Crystal record: Y4Ag (I4/mmm)

The starting structure is a calculated one from the Alexandria database (agm003193170).

VASP relaxed the cell in r2SCAN, with PBE PAW potentials (Y_sv, Ag), a 450 eV cutoff, Gaussian smearing of 0.1 eV. A copy was also relaxed with PBEsol (VASP) and the machine-learned potential SevenNet-l3i5.

Computing times, on virtual CPUs of a shared Intel Xeon server
Method | k-points | One run
r2SCAN (VASP) | 10×10×10 | 93 s on 6 CPUs
PBEsol (VASP) | 10×10×10 | 3 min on 1 CPU
OFR2 (VASP) | 10×10×10 | 3.3 min on 2 CPUs
SevenNet-l3i5 | n/a | under 1 s on 1 CPU
One run is the wall time to compute the 5-atom cell from scratch, at fixed geometry with those k-points, plus any analysis of its bands, orbitals and charges, which differs between methods.

The density of states is a broadened average over interpolated bands, and can be 20% or more from the value at the Fermi level itself.

Property | r2SCAN | PBEsol | SevenNet-l3i5
Formation energy (eV/atom) | −0.096 | −0.103 | −0.141
Volume per atom (Å³) | 29.81 | 27.83 | 29.48
Bulk modulus (GPa) | n/a | 48 | 47
Density of states at E_F (states/eV per atom) | 1.43 | 1.43 | n/a
Shear modulus (GPa) | n/a | 27 | 18
Debye temperature from elasticity (K) | n/a | 242 | 201
Highest phonon at Γ (cm⁻¹) | n/a | 134 | 126

It has no band gap in r2SCAN, and the states at the Fermi level are mainly Y d.

At 0 K, PBEsol finds no imaginary vibration at the zone centre.

The crystal is tetragonal (I4/mmm). Its primitive cell in extended XYZ format, in Å:
5
Lattice="3.5733 0 0 0 3.5733 0 -1.7867 1.7867 11.6724" pbc="T T T"
Y 0 3.573 4.553
Y 1.787 1.787 7.119
Y 0 3.573 9.823
Y 1.787 1.787 1.849
Ag 0 0 0